Relaxed structures: In2AlPAs2

Hydrostatic pressure was applied to In2AlPAs2. The atoms and the lattice relaxed at each pressure.

In2AlPAs2 (Cm), at 1.5 GPa, relaxed in LDA (VASP):
{"group": "Cm", "cell": {"a": 13.546, "b": 4.102, "c": 5.788, "beta": 115.13}, "sites": [["Al", "2a", 0.171, 0, 0.4164], ["As", "2a", 0.0069, 0, 0.0203], ["As", "2a", 0.1676, 0.5, 0.6427], ["In", "2a", 0.3304, 0.5, 0.0903], ["In", "2a", 0.4981, 0, 0.7432], ["P", "2a", 0.326, 0, 0.337]]}

In2AlPAs2 (Cm), at 3 GPa, relaxed in LDA (VASP):
{"group": "Cm", "cell": {"a": 13.46, "b": 4.076, "c": 5.75, "beta": 115.12}, "sites": [["Al", "2a", 0.1709, 0, 0.4168], ["As", "2a", 0.007, 0, 0.0206], ["As", "2a", 0.1676, 0.5, 0.6425], ["In", "2a", 0.3304, 0.5, 0.0902], ["In", "2a", 0.4981, 0, 0.743], ["P", "2a", 0.3259, 0, 0.3369]]}

In2AlPAs2 (Cm), at 4.5 GPa, relaxed in LDA (VASP):
{"group": "Cm", "cell": {"a": 13.38, "b": 4.053, "c": 5.715, "beta": 115.1}, "sites": [["Al", "2a", 0.171, 0, 0.4171], ["As", "2a", 0.0071, 0, 0.0209], ["As", "2a", 0.1675, 0.5, 0.6423], ["In", "2a", 0.3304, 0.5, 0.0901], ["In", "2a", 0.4981, 0, 0.7428], ["P", "2a", 0.3259, 0, 0.3368]]}
